EuGa2P2 (P2/m)

The starting structure is Materials Project mp-1226022.

Method
VASP relaxed the atoms and the lattice in PBE+U, with PBE PAW potentials (P, Ga_d, Eu), a 520 eV cutoff, Gaussian smearing of 0.1 eV, U = 6 eV on Eu f and 3×7×2 k-points along the computed cell's own vectors. The spins are collinear and spin–orbit coupling is left out, so no moment has an orbital part. An atom's moment is the part within a sphere round it, so the atoms' moments needn't add up to the cell's. In a test, a search of spin orders like the one below ended with antiparallel spins for three in four known antiferromagnets, and with parallel ones for seven in eight ferromagnets.

Computing times, on virtual CPUs of a shared Intel Xeon server
Method | k-points | Work | Runs | Total CPU time
PBE+U (VASP) | 3×7×2 | 1 cell of 20 atoms, relaxed | 5 | 17 h
A total includes any relaxation, mostly from another method's geometry, and further runs for band edges, spin states, other properties or references, whose cells and meshes can differ.

The PBE+U formation energy is against the pure elements, each relaxed by the same method, and has no fitted corrections. In a test on known compounds, such values lay typically 0.05 eV per atom from measured enthalpies, and over 0.18 in one case of ten. It doesn't show whether the crystal is stable against other compounds.

Structure
The crystal is monoclinic (P2/m). Its 20-atom cell in fractional coordinates:
a, b, c = 9.387, 3.939, 12.225 Å; α, β, γ = 90°, 95.89°, 90°
P 0.5562 0.5 0.7441
P 0.4438 0.5 0.2559
P 0.7366 0 0.4639
P 0.2634 0 0.5361
P 0.054 0.5 0.7594
P 0.946 0.5 0.2406
P 0.76 0 0.974
P 0.24 0 0.026
Ga 0.6043 0.5 0.9443
Ga 0.3957 0.5 0.0557
Ga 0.1121 0.5 0.5656
Ga 0.8879 0.5 0.4344
Ga 0.4005 0 0.7198
Ga 0.5995 0 0.2802
Ga 0.1956 0 0.8267
Ga 0.8044 0 0.1733
Eu 0.8024 0 0.7226
Eu 0.1976 0 0.2774
Eu 0 0.5 0
Eu 0.5 0.5 0.5

Spin moments in μB, in the same order of atoms:
PBE+U: −0.02 −0.02 −0.02 −0.02 −0.02 −0.02 −0.02 −0.02 −0.01 −0.01 −0.01 −0.01 −0.01 −0.01 −0.01 −0.01 6.73 6.73 6.72 6.72

Results
Net spin moment of the 20-atom cell: PBE+U gives 28.00 μB
Formation energy: PBE+U gives −0.680 eV/atom
Volume: PBE+U gives 22.48 Å³ per atom

In PBE+U the state given has parallel spins, and a gap at the computed k-points. Its spins started with sizes of 7 μB on Eu. The crystal was first relaxed from a start with parallel spins, and two other patterns of signs were then tried at that geometry. The first state is the one given. The nearest other had antiparallel spins that don't cancel, with a net moment of 14.00 μB for this cell, and lay 2 meV per atom of Eu above it. So small a difference leaves the true order open. The relaxation kept the symmetry of the atoms and their starting spins. Any distortions of under 0.02 Å were then averaged out.